Relaxed structures: Hf2Zr2VS10

In Hf2Zr2VS10, one Zr atom in 4 was replaced by Ti or Ga. All runs used one cell of 30 atoms, in which the atoms and the lattice relaxed.

Hf2Zr2VS10 (C2/m), spin-polarized, relaxed in r2SCAN+D3(BJ):
{"group": "C2/m", "cell": {"a": 21.915, "b": 3.616, "c": 8.485, "beta": 104.72}, "sites": [["Hf", "4i", 0.1996, 0, 0.6029], ["S", "4i", 0.0195, 0.5, 0.1987], ["S", "4i", 0.0816, 0, 0.5802], ["S", "4i", 0.1095, 0, 0.0182], ["S", "4i", 0.1837, 0.5, 0.385], ["S", "4i", 0.2139, 0.5, 0.8177], ["V", "2a", 0, 0, 0], ["Zr", "4i", 0.0935, 0.5, 0.7978]]}

Ti substituting for Zr in Hf2Zr2VS10 (C2/m), 1 in 4, spin-polarized, relaxed in r2SCAN+D3(BJ):
30
Lattice="0.0039 7.139 0.0088 2.0416 -0.009 -8.1959 -10.9297 -1.7906 0.0672" pbc="T T T"
V 1.992 7.097 -8.134
S -6.536 1.793 -7.955
S -6.548 5.32 -7.949
S -3.002 1.767 -6.692
S -2.917 5.343 -6.692
Zr -0.425 1.777 -6.556
S -8.885 -0.007 -6.538
Ti -0.434 5.301 -6.542
S -8.973 3.552 -6.403
S -5.634 -0.014 -5.021
S -5.629 3.561 -5.015
Hf -3.072 -0.024 -4.926
Hf -3.107 3.564 -4.918
S -0.567 -0.07 -4.809
S -0.554 3.618 -4.802
S -8.281 1.778 -3.376
S -8.287 5.348 -3.363
Hf -5.738 1.757 -3.226
Hf -5.75 5.359 -3.223
S -3.203 1.771 -3.126
S -3.213 5.334 -3.115
S -0.028 5.326 -1.68
Zr -8.504 -0.001 -1.553
S -0.062 1.781 -1.568
Zr -8.387 3.555 -1.563
S -5.877 -0.015 -1.447
S -5.851 3.552 -1.44
S -2.378 -0.1 -0.104
S -2.434 3.669 -0.09
V -0.046 3.756 -0.039

Ti substituting for Zr in Hf2Zr2VS10 (C2/m), 1 in 4, spin-polarized, relaxed in rVV10:
30
Lattice="-0.0014 7.1953 0 2.0917 -0.0004 -8.237 -10.9864 -1.7968 0.1223" pbc="T T T"
V 2.051 3.781 -8.226
V 2.033 7.015 -8.194
S -6.521 1.822 -7.931
S -6.509 5.381 -7.934
S -3.003 1.794 -6.72
S -2.917 5.399 -6.743
Zr -0.359 1.8 -6.614
Ti -0.488 5.383 -6.568
S -8.882 -0.006 -6.504
S -8.957 3.6 -6.373
S -5.649 -0.004 -5.03
S -5.648 3.605 -5.026
Hf -3.07 0.01 -4.925
Hf -3.099 3.588 -4.925
S -0.524 -0.069 -4.823
S -0.523 3.669 -4.829
S -8.323 1.806 -3.36
S -8.333 5.395 -3.353
Hf -5.776 1.778 -3.201
Hf -5.762 5.419 -3.206
S -3.181 1.803 -3.11
S -3.2 5.393 -3.107
S -0.044 5.395 -1.7
S -0.066 1.806 -1.601
Zr -8.586 0 -1.51
Zr -8.422 3.606 -1.522
S -5.884 0.004 -1.411
S -5.859 3.596 -1.398
S -2.427 -0.1 -0.12
S -2.437 3.698 -0.117

Ga substituting for Zr in Hf2Zr2VS10 (C2/m), 1 in 4, spin-polarized, relaxed in r2SCAN+D3(BJ):
30
Lattice="0.0345 7.1808 -0.0235 2.0779 0.0367 -8.3104 -11.0163 -1.8488 0.1061" pbc="T T T"
S -0.23 3.786 -8.22
S -6.555 1.813 -8.071
S -6.565 5.443 -8.098
V -8.892 2.158 -7.812
Ga -0.954 5.67 -7.108
S -3.188 5.313 -6.765
S -2.985 1.759 -6.701
S -8.882 0.08 -6.634
Zr -0.378 1.845 -6.494
S -8.804 3.625 -6.401
S -0.537 6.846 -5.112
S -5.672 -0.057 -5.029
S -5.664 3.53 -5.033
Hf -3.128 -0.06 -4.935
Hf -3.031 3.51 -4.915
S -0.634 3.418 -4.65
S -8.348 1.763 -3.355
S -8.303 5.344 -3.385
Hf -5.784 1.769 -3.271
Hf -5.746 5.319 -3.275
S -3.23 5.349 -3.153
S -3.274 1.703 -3.13
S -0.003 1.67 -1.847
Zr -8.387 -0.038 -1.578
S -5.896 3.54 -1.471
Zr -8.486 3.572 -1.536
S -0.011 5.342 -1.512
S -5.901 -0.052 -1.449
V -0.029 0.264 -0.265
S -2.427 0.127 -0.187

Ga substituting for Zr in Hf2Zr2VS10 (C2/m), 1 in 4, spin-polarized, relaxed in rVV10:
30
Lattice="0.0242 7.2648 -0.0408 2.1354 0.0538 -8.3429 -11.0776 -1.8543 0.1713" pbc="T T T"
S -0.219 3.813 -8.297
S -6.579 5.539 -8.074
S -6.516 1.863 -8.041
V -8.895 2.199 -7.783
Ga -0.945 5.732 -7.183
S -3.218 5.391 -6.791
S -2.982 1.8 -6.72
S -8.887 0.071 -6.601
Zr -0.344 1.904 -6.514
S -8.824 3.627 -6.306
S -0.514 6.949 -5.15
S -5.692 -0.041 -5.019
S -5.691 3.585 -5.034
Hf -3.112 -0.036 -4.931
Hf -3.026 3.576 -4.92
S -0.598 3.479 -4.649
S -8.35 5.422 -3.357
S -8.396 1.79 -3.321
Hf -5.798 1.814 -3.25
Hf -5.772 5.396 -3.259
S -3.263 1.748 -3.105
S -3.222 5.436 -3.14
S -0.001 1.709 -1.889
Zr -8.391 -0.012 -1.518
Zr -8.54 3.629 -1.485
S -0.026 5.443 -1.524
S -5.897 -0.032 -1.393
S -5.914 3.604 -1.43
V -0.04 0.3 -0.302
S -2.44 0.148 -0.212
